Relaxed structures: LaIn3

In LaIn3, every La atom was replaced by Mg, Sc, Gd or Lu. Each began in the structure of LaIn3, and the atoms and the lattice relaxed within its symmetry.

LaIn3 (Pm-3m), relaxed in LDA+U (VASP):
{"group": "Pm-3m", "cell": {"a": 4.657}, "sites": [["In", "3c", 0, 0.5, 0.5], ["La", "1a", 0, 0, 0]]}

LaIn3 (Pm-3m), relaxed in r2SCAN+SOC (our DFT code):
{"group": "Pm-3m", "cell": {"a": 4.765}, "sites": [["In", "3c", 0, 0.5, 0.5], ["La", "1a", 0, 0, 0]]}

MgIn3 (Pm-3m), relaxed in PBEsol (our DFT code):
{"group": "Pm-3m", "cell": {"a": 4.569}, "sites": [["In", "3c", 0, 0.5, 0.5], ["Mg", "1a", 0, 0, 0]]}

MgIn3 (Pm-3m), relaxed in LDA+U (VASP):
{"group": "Pm-3m", "cell": {"a": 4.512}, "sites": [["In", "3c", 0, 0.5, 0.5], ["Mg", "1a", 0, 0, 0]]}

ScIn3 (Pm-3m), relaxed in LDA+U (VASP):
{"group": "Pm-3m", "cell": {"a": 4.398}, "sites": [["In", "3c", 0, 0.5, 0.5], ["Sc", "1a", 0, 0, 0]]}

GdIn3 (Pm-3m), spin-polarized, relaxed in PBEsol (our DFT code):
{"group": "Pm-3m", "cell": {"a": 4.583}, "sites": [["Gd", "1a", 0, 0, 0], ["In", "3c", 0, 0.5, 0.5]]}

GdIn3 (Pm-3m), spin-polarized, relaxed in LDA+U (VASP):
{"group": "Pm-3m", "cell": {"a": 4.535}, "sites": [["Gd", "1a", 0, 0, 0], ["In", "3c", 0, 0.5, 0.5]]}

LuIn3 (Pm-3m), relaxed in LDA+U (VASP):
{"group": "Pm-3m", "cell": {"a": 4.467}, "sites": [["In", "3c", 0, 0.5, 0.5], ["Lu", "1a", 0, 0, 0]]}

LuIn3 (Pm-3m), relaxed in r2SCAN+SOC (our DFT code):
{"group": "Pm-3m", "cell": {"a": 4.557}, "sites": [["In", "3c", 0, 0.5, 0.5], ["Lu", "1a", 0, 0, 0]]}

ScIn3 (Pm-3m), held on the lattice of LaIn3, relaxed in LDA+U (VASP):
{"group": "Pm-3m", "cell": {"a": 4.657}, "sites": [["In", "3c", 0, 0.5, 0.5], ["Sc", "1a", 0, 0, 0]]}
